Monoclinic Zr2TaMoC4 from first principles

The starting structure is that of TiTaC2 (R-3m), with Ti replaced by Zr and half of the Ta replaced by Mo in one ordered arrangement.

We optimised the atoms and lattice with plane-wave r2SCAN in VASP, keeping the symmetry. For comparison we relaxed it with PBE (VASP) and the machine-learned potential PET-OMat-S.

Computing times, on virtual CPUs of a shared server
Method | k-points | One run
r2SCAN (VASP) | 13×13×7 | not given
r2SCAN (GPAW) | 13×13×7 | 12 min on 8 CPUs
PBE (VASP) | 13×13×7 | not given
PET-OMat-S | n/a | under 1 s on 1 CPU
One run is the wall time to compute the 8-atom cell from scratch, at fixed geometry with those k-points, plus any analysis of its bands, orbitals and charges, which differs between methods.

The density of states is a broadened average over interpolated bands, and can be 20% or more from the value at the Fermi level itself. The formation energy's elemental references include diamond-cubic C.

The crystal is monoclinic (C2/m). Its primitive cell in POSCAR format:
Zr2TaMoC4
1.0
-0.9213 1.6053 5.272
-0.9213 -1.6053 5.272
5.5684 0 0.0008
C Zr Mo Ta
4 2 1 1
Direct
0.8822 0.8822 0.6271
0.6178 0.6178 0.8743
0.3822 0.3822 0.1257
0.1178 0.1178 0.3729
0.2497 0.2497 0.7487
0.7503 0.7503 0.2513
0.5 0.5 0.5
0 0 0

Property | r2SCAN | PBE | PET-OMat-S
Formation energy (eV/atom) | −0.744 | −0.648 | −0.655
Volume per atom (Å³) | 11.78 | 11.81 | 11.80
Bulk modulus (GPa) | n/a | n/a | 267
Density of states at E_F (states/eV per atom) | 0.34 | 0.36 | n/a

It has no band gap in r2SCAN.

At 0 K, PET-OMat-S finds no imaginary vibration in a supercell of 64 atoms.